Relaxed structures: RhGe

In RhGe, every Rh atom was replaced by Ni, Pd or Ir. Each began in the structure of RhGe, and the atoms and the lattice relaxed within its symmetry.

RhGe (P213), relaxed in LDA (VASP):
{"group": "P2_13", "cell": {"a": 4.814}, "sites": [["Ge", "4a", 0.1616, 0.3384, 0.6616], ["Rh", "4a", 0.1323, 0.1323, 0.1323]]}

RhGe (P213), relaxed in rMS-RPBEl (VASP):
{"group": "P2_13", "cell": {"a": 4.866}, "sites": [["Ge", "4a", 0.1631, 0.3369, 0.6631], ["Rh", "4a", 0.1289, 0.1289, 0.1289]]}

RhGe (P213), relaxed in HSE06 (our DFT code):
{"group": "P2_13", "cell": {"a": 4.877}, "sites": [["Ge", "4a", 0.1657, 0.3343, 0.6657], ["Rh", "4a", 0.1187, 0.1187, 0.1187]]}

NiGe (P213), relaxed in rMS-RPBEl (VASP):
{"group": "P2_13", "cell": {"a": 4.671}, "sites": [["Ge", "4a", 0.1583, 0.3417, 0.6583], ["Ni", "4a", 0.1446, 0.1446, 0.1446]]}

NiGe (P213), relaxed in HSE06 (our DFT code):
{"group": "P2_13", "cell": {"a": 4.666}, "sites": [["Ge", "4a", 0.1578, 0.3422, 0.6578], ["Ni", "4a", 0.1371, 0.1371, 0.1371]]}

PdGe (P213), relaxed in LDA (VASP):
{"group": "P2_13", "cell": {"a": 4.94}, "sites": [["Ge", "4a", 0.1613, 0.3387, 0.6613], ["Pd", "4a", 0.1567, 0.1567, 0.1567]]}

PdGe (P213), relaxed in rMS-RPBEl (VASP):
{"group": "P2_13", "cell": {"a": 4.996}, "sites": [["Ge", "4a", 0.16, 0.34, 0.66], ["Pd", "4a", 0.1555, 0.1555, 0.1555]]}

PdGe (P213), relaxed in HSE06 (our DFT code):
{"group": "P2_13", "cell": {"a": 5.0}, "sites": [["Ge", "4a", 0.1602, 0.3398, 0.6602], ["Pd", "4a", 0.1526, 0.1526, 0.1526]]}

IrGe (P213), relaxed in PBEsol (our DFT code):
{"group": "P2_13", "cell": {"a": 4.865}, "sites": [["Ge", "4a", 0.1623, 0.3377, 0.6623], ["Ir", "4a", 0.1663, 0.1663, 0.1663]]}

IrGe (P213), relaxed in LDA (VASP):
{"group": "P2_13", "cell": {"a": 4.848}, "sites": [["Ge", "4a", 0.1629, 0.3371, 0.6629], ["Ir", "4a", 0.1669, 0.1669, 0.1669]]}

IrGe (P213), relaxed in rMS-RPBEl (VASP):
{"group": "P2_13", "cell": {"a": 4.868}, "sites": [["Ge", "4a", 0.1614, 0.3386, 0.6614], ["Ir", "4a", 0.1651, 0.1651, 0.1651]]}

IrGe (P213), relaxed in HSE06 (our DFT code):
{"group": "P2_13", "cell": {"a": 4.858}, "sites": [["Ge", "4a", 0.1623, 0.3377, 0.6623], ["Ir", "4a", 0.1665, 0.1665, 0.1665]]}

NiGe (P213), held on the lattice of RhGe, relaxed in PBEsol (our DFT code):
{"group": "P2_13", "cell": {"a": 4.844}, "sites": [["Ge", "4a", 0.162, 0.338, 0.662], ["Ni", "4a", 0.1299, 0.1299, 0.1299]]}

NiGe (P213), held on the lattice of RhGe, relaxed in LDA (VASP):
{"group": "P2_13", "cell": {"a": 4.814}, "sites": [["Ge", "4a", 0.1633, 0.3367, 0.6633], ["Ni", "4a", 0.126, 0.126, 0.126]]}

NiGe (P213), held on the lattice of RhGe, relaxed in r2SCAN (our DFT code):
{"group": "P2_13", "cell": {"a": 4.906}, "sites": [["Ge", "4a", 0.168, 0.332, 0.668], ["Ni", "4a", 0.1099, 0.1099, 0.1099]]}

NiGe (P213), held on the lattice of RhGe, relaxed in rMS-RPBEl (VASP):
{"group": "P2_13", "cell": {"a": 4.867}, "sites": [["Ge", "4a", 0.1642, 0.3358, 0.6642], ["Ni", "4a", 0.1258, 0.1258, 0.1258]]}

NiGe (P213), held on the lattice of RhGe, relaxed in HSE06 (our DFT code):
{"group": "P2_13", "cell": {"a": 4.877}, "sites": [["Ge", "4a", 0.1654, 0.3346, 0.6654], ["Ni", "4a", 0.1137, 0.1137, 0.1137]]}
